Relaxed structures: Mg2Zn5O7

In Mg2Zn5O7, one Zn atom in 15 (site 1 of 3) was replaced by Ga, Cd or In. All runs used one cell of 42 atoms, in which the atoms and the lattice relaxed.

Mg2Zn5O7 (C2/m), relaxed in r2SCAN:
{"group": "C2/m", "cell": {"a": 9.97, "b": 3.007, "c": 9.012, "beta": 95.77}, "sites": [["Mg", "4i", 0.1412, 0, 0.5714], ["O", "2d", 0, 0.5, 0.5], ["O", "4i", 0.0709, 0, 0.7836], ["O", "4i", 0.1432, 0.5, 0.0718], ["O", "4i", 0.2177, 0, 0.3612], ["Zn", "2a", 0, 0, 0], ["Zn", "4i", 0.0741, 0.5, 0.2864], ["Zn", "4i", 0.2135, 0.5, 0.8561]]}

Mg2Zn5O7 (C2/m), relaxed in PBEsol:
{"group": "C2/m", "cell": {"a": 9.974, "b": 3.008, "c": 9.008, "beta": 95.77}, "sites": [["Mg", "4i", 0.1409, 0, 0.5718], ["O", "2d", 0, 0.5, 0.5], ["O", "4i", 0.0705, 0, 0.7842], ["O", "4i", 0.1434, 0.5, 0.0718], ["O", "4i", 0.2176, 0, 0.3609], ["Zn", "2a", 0, 0, 0], ["Zn", "4i", 0.0745, 0.5, 0.2861], ["Zn", "4i", 0.2134, 0.5, 0.8563]]}

Mg2Zn5O7 (C2/m), relaxed in r2SCAN+D3(BJ)-ATM:
{"group": "C2/m", "cell": {"a": 9.945, "b": 2.999, "c": 8.99, "beta": 95.77}, "sites": [["Mg", "4i", 0.1412, 0, 0.5714], ["O", "2d", 0, 0.5, 0.5], ["O", "4i", 0.0709, 0, 0.7836], ["O", "4i", 0.1432, 0.5, 0.0718], ["O", "4i", 0.2177, 0, 0.3613], ["Zn", "2a", 0, 0, 0], ["Zn", "4i", 0.0742, 0.5, 0.2864], ["Zn", "4i", 0.2135, 0.5, 0.856]]}

Ga substituting for Zn (site 1 of 3) in Mg2Zn5O7 (C2/m), 1 in 15, relaxed in r2SCAN:
{"group": "C2/m", "cell": {"a": 10.015, "b": 9.061, "c": 9.032, "beta": 95.64}, "sites": [["Ga", "2a", 0, 0, 0], ["Mg", "4i", 0.141, 0, 0.5717], ["Mg", "8j", 0.1413, 0.3338, 0.5712], ["O", "2d", 0, 0.5, 0.5], ["O", "4h", 0, 0.1659, 0.5], ["O", "4i", 0.0669, 0, 0.791], ["O", "4i", 0.1442, 0.5, 0.0734], ["O", "4i", 0.2178, 0, 0.3626], ["O", "8j", 0.0723, 0.3324, 0.7836], ["O", "8j", 0.1359, 0.158, 0.0671], ["O", "8j", 0.2187, 0.3333, 0.3608], ["Zn", "4g", 0, 0.3356, 0], ["Zn", "4i", 0.0735, 0.5, 0.2864], ["Zn", "4i", 0.2116, 0.5, 0.8546], ["Zn", "8j", 0.0752, 0.1678, 0.2882], ["Zn", "8j", 0.2142, 0.1673, 0.8548]]}

Ga substituting for Zn (site 1 of 3) in Mg2Zn5O7 (C2/m), 1 in 15, relaxed in PBEsol:
{"group": "C2/m", "cell": {"a": 10.018, "b": 9.065, "c": 9.029, "beta": 95.65}, "sites": [["Ga", "2a", 0, 0, 0], ["Mg", "4i", 0.1406, 0, 0.5722], ["Mg", "8j", 0.1409, 0.3338, 0.5715], ["O", "2d", 0, 0.5, 0.5], ["O", "4h", 0, 0.166, 0.5], ["O", "4i", 0.0666, 0, 0.7913], ["O", "4i", 0.1445, 0.5, 0.0733], ["O", "4i", 0.2177, 0, 0.3623], ["O", "8j", 0.0719, 0.3324, 0.7843], ["O", "8j", 0.1364, 0.1583, 0.0672], ["O", "8j", 0.2187, 0.3333, 0.3604], ["Zn", "4g", 0, 0.3357, 0], ["Zn", "4i", 0.0739, 0.5, 0.2863], ["Zn", "4i", 0.2115, 0.5, 0.8546], ["Zn", "8j", 0.0757, 0.1679, 0.2881], ["Zn", "8j", 0.2143, 0.1674, 0.855]]}

Ga substituting for Zn (site 1 of 3) in Mg2Zn5O7 (C2/m), 1 in 15, relaxed in r2SCAN+D3(BJ)-ATM:
{"group": "C2/m", "cell": {"a": 9.988, "b": 9.037, "c": 9.012, "beta": 95.66}, "sites": [["Ga", "2a", 0, 0, 0], ["Mg", "4i", 0.1409, 0, 0.5718], ["Mg", "8j", 0.1413, 0.3338, 0.5711], ["O", "2d", 0, 0.5, 0.5], ["O", "4h", 0, 0.1659, 0.5], ["O", "4i", 0.067, 0, 0.7908], ["O", "4i", 0.1442, 0.5, 0.0734], ["O", "4i", 0.2178, 0, 0.3627], ["O", "8j", 0.0723, 0.3324, 0.7833], ["O", "8j", 0.136, 0.1581, 0.0672], ["O", "8j", 0.2187, 0.3333, 0.361], ["Zn", "4g", 0, 0.3356, 0], ["Zn", "4i", 0.0735, 0.5, 0.2865], ["Zn", "4i", 0.2115, 0.5, 0.8545], ["Zn", "8j", 0.0752, 0.1678, 0.2883], ["Zn", "8j", 0.2144, 0.1675, 0.8548]]}

Cd substituting for Zn (site 1 of 3) in Mg2Zn5O7 (C2/m), 1 in 15, relaxed in r2SCAN:
{"group": "C2/m", "cell": {"a": 10.02, "b": 9.064, "c": 9.083, "beta": 95.84}, "sites": [["Cd", "2a", 0, 0, 0], ["Mg", "4i", 0.1422, 0, 0.5679], ["Mg", "8j", 0.1409, 0.3333, 0.5719], ["O", "2d", 0, 0.5, 0.5], ["O", "4h", 0, 0.1673, 0.5], ["O", "4i", 0.076, 0, 0.7736], ["O", "4i", 0.1435, 0.5, 0.071], ["O", "4i", 0.2175, 0, 0.3593], ["O", "8j", 0.0693, 0.3332, 0.7831], ["O", "8j", 0.1498, 0.1751, 0.0782], ["O", "8j", 0.2171, 0.3338, 0.3642], ["Zn", "4g", 0, 0.3356, 0], ["Zn", "4i", 0.0753, 0.5, 0.2875], ["Zn", "4i", 0.211, 0.5, 0.8552], ["Zn", "8j", 0.0748, 0.1686, 0.2892], ["Zn", "8j", 0.2137, 0.1661, 0.8531]]}

Cd substituting for Zn (site 1 of 3) in Mg2Zn5O7 (C2/m), 1 in 15, relaxed in PBEsol:
{"group": "C2/m", "cell": {"a": 10.021, "b": 9.065, "c": 9.079, "beta": 95.86}, "sites": [["Cd", "2a", 0, 0, 0], ["Mg", "4i", 0.142, 0, 0.5678], ["Mg", "8j", 0.1406, 0.3332, 0.5723], ["O", "2d", 0, 0.5, 0.5], ["O", "4h", 0, 0.1672, 0.5], ["O", "4i", 0.0756, 0, 0.774], ["O", "4i", 0.1438, 0.5, 0.0709], ["O", "4i", 0.2175, 0, 0.3588], ["O", "8j", 0.0688, 0.3332, 0.7837], ["O", "8j", 0.1501, 0.1751, 0.0782], ["O", "8j", 0.2171, 0.3338, 0.364], ["Zn", "4g", 0, 0.3355, 0], ["Zn", "4i", 0.0757, 0.5, 0.2873], ["Zn", "4i", 0.211, 0.5, 0.8556], ["Zn", "8j", 0.0753, 0.1686, 0.2889], ["Zn", "8j", 0.2134, 0.1659, 0.8533]]}

Cd substituting for Zn (site 1 of 3) in Mg2Zn5O7 (C2/m), 1 in 15, relaxed in r2SCAN+D3(BJ)-ATM:
{"group": "C2/m", "cell": {"a": 9.994, "b": 9.041, "c": 9.06, "beta": 95.83}, "sites": [["Cd", "2a", 0, 0, 0], ["Mg", "4i", 0.1422, 0, 0.5677], ["Mg", "8j", 0.1409, 0.3333, 0.5719], ["O", "2d", 0, 0.5, 0.5], ["O", "4h", 0, 0.1673, 0.5], ["O", "4i", 0.0758, 0, 0.7734], ["O", "4i", 0.1436, 0.5, 0.071], ["O", "4i", 0.2176, 0, 0.3593], ["O", "8j", 0.0692, 0.3332, 0.7831], ["O", "8j", 0.1498, 0.1751, 0.0781], ["O", "8j", 0.2172, 0.3338, 0.3643], ["Zn", "4g", 0, 0.3356, 0], ["Zn", "4i", 0.0753, 0.5, 0.2876], ["Zn", "4i", 0.211, 0.5, 0.8553], ["Zn", "8j", 0.0749, 0.1686, 0.2892], ["Zn", "8j", 0.2135, 0.1661, 0.853]]}

In substituting for Zn (site 1 of 3) in Mg2Zn5O7 (C2/m), 1 in 15, relaxed in r2SCAN:
{"group": "C2/m", "cell": {"a": 10.054, "b": 9.097, "c": 9.111, "beta": 95.77}, "sites": [["In", "2a", 0, 0, 0], ["Mg", "4i", 0.1419, 0, 0.5697], ["Mg", "8j", 0.1412, 0.3339, 0.5714], ["O", "2d", 0, 0.5, 0.5], ["O", "4h", 0, 0.1668, 0.5], ["O", "4i", 0.0728, 0, 0.7797], ["O", "4i", 0.1439, 0.5, 0.0728], ["O", "4i", 0.2174, 0, 0.3615], ["O", "8j", 0.0707, 0.3326, 0.7822], ["O", "8j", 0.1447, 0.1691, 0.0744], ["O", "8j", 0.2178, 0.3336, 0.3636], ["Zn", "4g", 0, 0.3383, 0], ["Zn", "4i", 0.0743, 0.5, 0.2877], ["Zn", "4i", 0.2085, 0.5, 0.8531], ["Zn", "8j", 0.0751, 0.1694, 0.2916], ["Zn", "8j", 0.2162, 0.1683, 0.852]]}

In substituting for Zn (site 1 of 3) in Mg2Zn5O7 (C2/m), 1 in 15, relaxed in PBEsol:
{"group": "C2/m", "cell": {"a": 10.061, "b": 9.103, "c": 9.098, "beta": 95.75}, "sites": [["In", "2a", 0, 0, 0], ["Mg", "4i", 0.1416, 0, 0.5698], ["Mg", "8j", 0.1408, 0.3339, 0.5719], ["O", "2d", 0, 0.5, 0.5], ["O", "4h", 0, 0.1668, 0.5], ["O", "4i", 0.0723, 0, 0.7802], ["O", "4i", 0.1444, 0.5, 0.0728], ["O", "4i", 0.2175, 0, 0.3607], ["O", "8j", 0.0702, 0.3325, 0.7835], ["O", "8j", 0.1451, 0.1691, 0.0741], ["O", "8j", 0.2179, 0.3336, 0.3632], ["Zn", "4g", 0, 0.3384, 0], ["Zn", "4i", 0.0748, 0.5, 0.2874], ["Zn", "4i", 0.2085, 0.5, 0.8535], ["Zn", "8j", 0.0757, 0.1694, 0.2913], ["Zn", "8j", 0.216, 0.1682, 0.8522]]}

In substituting for Zn (site 1 of 3) in Mg2Zn5O7 (C2/m), 1 in 15, relaxed in r2SCAN+D3(BJ)-ATM:
{"group": "C2/m", "cell": {"a": 10.029, "b": 9.075, "c": 9.087, "beta": 95.75}, "sites": [["In", "2a", 0, 0, 0], ["Mg", "4i", 0.1419, 0, 0.5696], ["Mg", "8j", 0.1411, 0.3339, 0.5714], ["O", "2d", 0, 0.5, 0.5], ["O", "4h", 0, 0.1668, 0.5], ["O", "4i", 0.0727, 0, 0.7796], ["O", "4i", 0.1439, 0.5, 0.0728], ["O", "4i", 0.2175, 0, 0.3614], ["O", "8j", 0.0706, 0.3326, 0.7822], ["O", "8j", 0.1448, 0.1692, 0.0744], ["O", "8j", 0.2179, 0.3336, 0.3637], ["Zn", "4g", 0, 0.3383, 0], ["Zn", "4i", 0.0744, 0.5, 0.2878], ["Zn", "4i", 0.2085, 0.5, 0.8532], ["Zn", "8j", 0.0752, 0.1694, 0.2916], ["Zn", "8j", 0.2161, 0.1683, 0.852]]}
